Relaxed structures: AgHgSI

In AgHgSI, one I atom in 8 was replaced by Br or Te. All runs used one cell of 32 atoms, in which the atoms and the lattice relaxed.

AgHgSI (P212121), relaxed in r2SCAN:
{"group": "P2_12_12_1", "cell": {"a": 7.151, "b": 7.792, "c": 8.629}, "sites": [["Ag", "4a", 0.1009, 0.1709, 0.3908], ["Hg", "4a", 0.2488, 0.269, 0.9873], ["I", "4a", 0.0047, 0.3781, 0.6427], ["S", "4a", 0.0003, 0.357, 0.151]]}

AgHgSI (P212121), relaxed in PBEsol:
{"group": "P2_12_12_1", "cell": {"a": 7.053, "b": 7.555, "c": 8.51}, "sites": [["Ag", "4a", 0.1149, 0.1881, 0.3771], ["Hg", "4a", 0.2276, 0.2705, 0.9702], ["I", "4a", 0.0117, 0.3798, 0.6407], ["S", "4a", 0.0076, 0.8689, 0.3508]]}

AgHgSI (P212121), relaxed in r2SCAN+rVV10:
{"group": "P2_12_12_1", "cell": {"a": 7.089, "b": 7.688, "c": 8.46}, "sites": [["Ag", "4a", 0.1068, 0.1733, 0.3951], ["Hg", "4a", 0.2485, 0.2713, 0.9848], ["I", "4a", 0.0095, 0.3838, 0.6488], ["S", "4a", 0.0005, 0.361, 0.1545]]}

AgHgSI (P212121), relaxed in HISS+SOC:
{"group": "P2_12_12_1", "cell": {"a": 7.147, "b": 7.816, "c": 8.703}, "sites": [["Ag", "4a", 0.097, 0.1734, 0.3896], ["Hg", "4a", 0.2473, 0.268, 0.9872], ["I", "4a", 0.0023, 0.3775, 0.6416], ["S", "4a", 0.0006, 0.8532, 0.3551]]}

Br substituting for I in AgHgSI (P212121), 1 in 8, relaxed in r2SCAN:
32
Lattice="-7.1285 7.7604 0.0072 -7.1363 -7.768 -0.0366 7.1502 0.0288 8.6084" pbc="T T T"
Hg -8.915 1.813 0.055
Hg -1.794 1.791 0.126
Ag -7.843 -2.56 0.883
Ag -7.849 5.265 0.989
I -3.6 -2.941 1.233
S -7.129 -4.998 1.284
S -7.131 2.798 1.26
I -3.593 4.825 1.253
S -7.123 -1.129 2.969
S -0.004 -1.063 3.043
I -10.714 0.937 3.044
I -3.508 0.945 3.061
Ag -6.403 1.321 3.305
Ag 0.667 1.397 3.469
Hg -5.346 -2.117 4.182
Hg -5.323 5.686 4.208
Hg -8.888 -1.812 4.391
Hg -1.785 -1.803 4.423
Ag -2.81 -5.222 5.171
Ag -2.756 2.566 5.2
I 0.055 -4.825 5.486
Br -0.005 2.974 5.502
S -3.583 -2.8 5.606
S -3.547 4.98 5.62
I -7.151 -0.94 7.329
I -0.01 -0.891 7.34
S -3.541 1.135 7.268
S 3.593 1.135 7.298
Ag -4.266 -1.3 7.655
Ag 2.876 -1.305 7.664
Hg 1.796 -5.657 8.478
Hg 1.795 2.134 8.467

Br substituting for I in AgHgSI (P212121), 1 in 8, relaxed in PBEsol:
32
Lattice="-7.0228 7.5211 0.01 -7.0452 -7.542 -0.0177 7.0387 0.0262 8.4846" pbc="T T T"
Hg -8.95 1.736 0.227
Hg -1.93 1.729 0.266
Ag -7.84 -2.359 1.01
Ag -7.837 5.224 1.093
I -3.6 -2.867 1.203
S -7.087 2.796 1.237
I -3.59 4.662 1.223
S -7.096 -4.765 1.257
S -6.979 -1.008 2.963
S 0.052 -0.945 3.018
I -10.513 0.892 3.029
I -3.413 0.9 3.045
Ag -6.214 1.406 3.153
Ag 0.763 1.484 3.282
Hg -5.13 -2.064 3.999
Hg -5.095 5.5 4.012
Hg -8.625 -1.749 4.496
Hg -1.619 -1.739 4.501
Ag -2.685 -5.205 5.235
Ag -2.627 2.347 5.268
I 0.093 -4.671 5.4
Br 0.046 2.859 5.419
S -3.478 -2.807 5.519
S -3.435 4.733 5.53
S -3.56 0.995 7.194
S 3.466 1.01 7.203
I -7.113 -0.912 7.273
I -0.073 -0.867 7.27
Ag -4.314 -1.408 7.448
Ag 2.722 -1.399 7.441
Hg 1.594 -5.487 8.213
Hg 1.599 2.065 8.202

Br substituting for I in AgHgSI (P212121), 1 in 8, relaxed in r2SCAN+rVV10:
32
Lattice="-7.0589 7.6524 0.0162 -7.0774 -7.6699 -0.0427 7.0844 0.0424 8.429" pbc="T T T"
Hg -1.784 1.749 0.143
Hg -8.841 1.774 0.068
Ag -7.823 -2.522 0.823
Ag -7.827 5.215 0.949
S -7.071 -4.913 1.287
I -3.608 -2.945 1.259
S -7.064 2.791 1.254
I -3.594 4.712 1.288
S -7.065 -1.091 2.874
I -10.586 0.869 2.923
S -0.009 -1.016 2.961
I -3.444 0.891 2.961
Ag -6.31 1.314 3.26
Ag 0.696 1.395 3.453
Hg -5.309 -2.114 4.089
Hg -5.273 5.583 4.121
Hg -8.817 -1.767 4.317
Hg -1.779 -1.762 4.354
Ag -2.738 -5.162 4.994
Ag -2.644 2.529 5.045
I 0.087 -4.719 5.41
S -3.561 -2.799 5.529
Br 0.067 2.982 5.474
S -3.508 4.881 5.551
I -7.118 -0.881 7.132
I -0.043 -0.83 7.137
S -3.511 1.103 7.078
S 3.562 1.108 7.104
Ag -4.262 -1.282 7.54
Ag 2.809 -1.281 7.544
Hg 1.768 2.144 8.244
Hg 1.768 -5.558 8.275

Br substituting for I in AgHgSI (P212121), 1 in 8, relaxed in HSE06:
32
Lattice="-7.1928 7.8326 -0.0184 -7.1982 -7.838 -0.0267 7.2225 0.0078 8.8093" pbc="T T T"
Hg -8.955 1.842 0.019
Hg -1.764 1.829 0.08
Ag -7.859 -2.554 0.923
Ag -7.858 5.315 0.989
I -3.55 -2.959 1.215
S -7.178 2.787 1.248
I -3.548 4.89 1.215
S -7.168 -5.056 1.253
S -7.193 -1.171 3.093
S -0.006 -1.107 3.146
I -3.633 0.953 3.141
I -3.697 -6.868 3.176
Ag -6.53 1.346 3.392
Ag 0.627 1.43 3.498
Hg -5.377 -2.096 4.281
Hg -5.367 5.783 4.289
Hg -1.788 -1.857 4.497
Hg -1.762 5.946 4.505
Ag -2.906 -5.302 5.338
Ag -2.911 2.542 5.315
Br -0.155 2.989 5.502
I -0.03 -4.889 5.596
S -3.608 -2.797 5.672
S -3.6 5.043 5.672
I -7.128 -0.986 7.538
S -3.537 1.148 7.481
S 3.654 1.143 7.533
I 0.075 -0.935 7.562
Ag -4.246 -1.355 7.812
Ag 2.959 -1.365 7.837
Hg 1.863 -5.741 8.714
Hg 1.87 2.095 8.743

Br substituting for I in AgHgSI (P212121), 1 in 8, relaxed in HISS+SOC:
32
Lattice="-7.1315 7.7881 -0.0051 -7.1361 -7.7928 -0.0291 7.1543 0.0163 8.7037" pbc="T T T"
Hg -8.901 1.813 0.046
Hg -1.774 1.801 0.105
Ag -7.814 -2.545 0.916
Ag -7.817 5.285 0.987
S -7.123 -5.037 1.24
I -3.576 -2.949 1.232
S -7.128 2.769 1.226
I -3.573 4.849 1.241
S -7.124 -1.162 3.064
S 0 -1.106 3.117
I -10.737 0.949 3.091
I -3.541 0.944 3.089
Ag -6.442 1.343 3.352
Ag 0.641 1.415 3.475
Hg -5.329 -2.106 4.222
Hg -5.317 5.723 4.238
Hg -8.88 -1.84 4.445
Hg -1.77 -1.82 4.465
Ag -2.851 -5.263 5.261
Ag -2.833 2.542 5.263
Br -0.078 2.98 5.496
I 0.028 -4.845 5.551
S -3.574 -2.776 5.607
S -3.557 5.026 5.613
I -7.129 -0.954 7.426
I 0.012 -0.912 7.442
S -3.531 1.154 7.405
S 3.602 1.154 7.44
Ag -4.24 -1.337 7.724
Ag 2.906 -1.342 7.741
Hg 1.818 -5.685 8.59
Hg 1.822 2.115 8.602

Te substituting for I in AgHgSI (P212121), 1 in 8, relaxed in r2SCAN:
32
Lattice="-7.212 7.6644 0.0988 -7.1564 -7.6129 -0.0585 7.1599 0.0632 8.6283" pbc="T T T"
Hg -1.918 1.825 0.218
Hg -9.073 1.78 0.291
Ag -7.939 -2.358 1.014
Ag -7.948 5.068 1.045
S -7.19 -4.828 1.247
I -3.648 -2.814 1.301
S -7.133 2.67 1.328
I -3.664 4.785 1.291
S -0.016 -1.03 2.923
S -7.143 -1.102 3.102
I -10.718 1.053 3.138
I -3.455 1.086 3.233
Ag -6.311 1.291 3.332
Ag 0.706 1.405 3.393
Hg -1.875 -1.611 4.303
Hg -5.479 5.627 4.271
Hg -5.569 -2.418 4.404
Hg -9.048 -1.588 4.437
Ag -2.71 -5.097 5.283
Ag -2.612 2.675 5.459
I -7.064 2.894 5.529
Te 0.133 2.874 5.583
S -3.51 -2.671 5.651
S -3.68 5.03 5.704
I -0.07 -0.865 7.347
I -7.246 -0.907 7.408
S 3.578 1.147 7.351
S -3.646 1.233 7.405
Ag -4.344 -1.219 7.625
Ag 2.808 -1.255 7.694
Hg 1.527 2.283 8.066
Hg 1.711 -5.466 8.425

Te substituting for I in AgHgSI (P212121), 1 in 8, relaxed in PBEsol:
32
Lattice="-7.1148 7.4702 0.0862 -7.064 -7.4231 -0.0933 7.0937 0.0771 8.5292" pbc="T T T"
Hg -1.971 1.808 0.333
Hg -8.987 1.69 0.355
Ag -7.865 -2.187 1.047
Ag -7.923 4.937 1.002
S -7.112 -4.613 1.218
I -3.634 -2.741 1.274
S -7.006 2.626 1.273
I -3.612 4.698 1.293
S 0.019 -1.012 2.796
S -6.966 -1 3.043
I -10.501 1.091 3.116
I -3.356 1.085 3.188
Ag -6.143 1.339 3.224
Ag 0.834 1.347 3.198
Hg -5.346 5.433 4.106
Hg -1.816 -1.521 4.227
Hg -5.515 -2.481 4.345
Hg -8.863 -1.444 4.398
Ag -2.569 -4.978 5.313
Te 0.103 2.702 5.404
I -6.892 2.833 5.441
Ag -2.616 2.595 5.452
S -3.417 -2.612 5.574
S -3.593 4.911 5.623
I -0.073 -0.849 7.225
I -7.148 -0.875 7.263
S 3.567 1.077 7.291
S -3.58 1.168 7.315
Ag -4.33 -1.231 7.469
Ag 2.725 -1.27 7.561
Hg 1.448 2.195 7.821
Hg 1.662 -5.268 8.249

Te substituting for I in AgHgSI (P212121), 1 in 8, relaxed in r2SCAN+rVV10:
32
Lattice="-7.1563 7.5302 0.0667 -7.1127 -7.49 -0.0682 7.1352 0.0563 8.4966" pbc="T T T"
Hg -8.977 1.721 0.237
Hg -1.842 1.716 0.202
Ag -7.952 -2.33 0.907
Ag -7.96 5.01 0.981
S -7.12 -4.737 1.224
I -3.676 -2.791 1.308
I -3.688 4.674 1.255
S -7.109 2.656 1.365
S 0.009 -0.947 2.836
S -7.106 -1.097 2.984
I -10.628 0.961 2.995
I -3.436 1.032 3.107
Ag -6.276 1.255 3.354
Ag 0.714 1.459 3.402
Hg -5.397 5.536 4.114
Hg -5.449 -2.352 4.208
Hg -1.807 -1.577 4.245
Hg -8.953 -1.636 4.377
Ag -2.691 -5.064 5.139
Ag -2.471 2.592 5.272
I 0.141 -4.638 5.419
S -3.466 -2.657 5.545
Te 0.217 2.88 5.604
S -3.666 4.87 5.598
I -7.235 -0.868 7.21
I -0.103 -0.8 7.161
S 3.581 1.079 7.231
S -3.564 1.184 7.204
Ag -4.372 -1.206 7.473
Ag 2.712 -1.279 7.569
Hg 1.664 2.252 8.132
Hg 1.763 -5.353 8.265

Te substituting for I in AgHgSI (P212121), 1 in 8, relaxed in HSE06:
32
Lattice="-7.2676 7.7023 0.1663 -7.2215 -7.6599 -0.0994 7.2048 0.128 8.7721" pbc="T T T"
Hg -1.979 1.942 0.256
Hg -9.206 1.872 0.377
Ag -7.822 -2.329 0.988
Ag -7.871 5.16 1.113
S -7.235 -4.876 1.184
I -10.724 -2.822 1.241
I -3.543 -2.833 1.239
S -7.207 2.672 1.362
S -0.076 -1.01 3.024
S -7.257 -1.143 3.206
I -10.877 1.074 3.26
I -3.55 1.124 3.346
Ag -6.426 1.295 3.443
Ag 0.618 1.478 3.47
Hg -2.03 -1.565 4.275
Hg -9.252 -1.595 4.402
Hg -5.65 5.671 4.486
Hg -5.705 -2.375 4.577
Ag -2.795 -5.109 5.322
Ag -2.678 2.698 5.585
I -7.192 2.918 5.633
S -3.595 -2.651 5.684
Te 0.086 2.854 5.74
S -3.76 5.088 5.791
I -7.171 -0.92 7.517
I 0.045 -0.747 7.46
S 3.584 1.282 7.541
S -3.678 1.309 7.619
Ag -4.249 -1.209 7.761
Ag 2.994 -1.205 7.772
Hg 1.493 2.237 8.31
Hg 1.668 -5.516 8.507
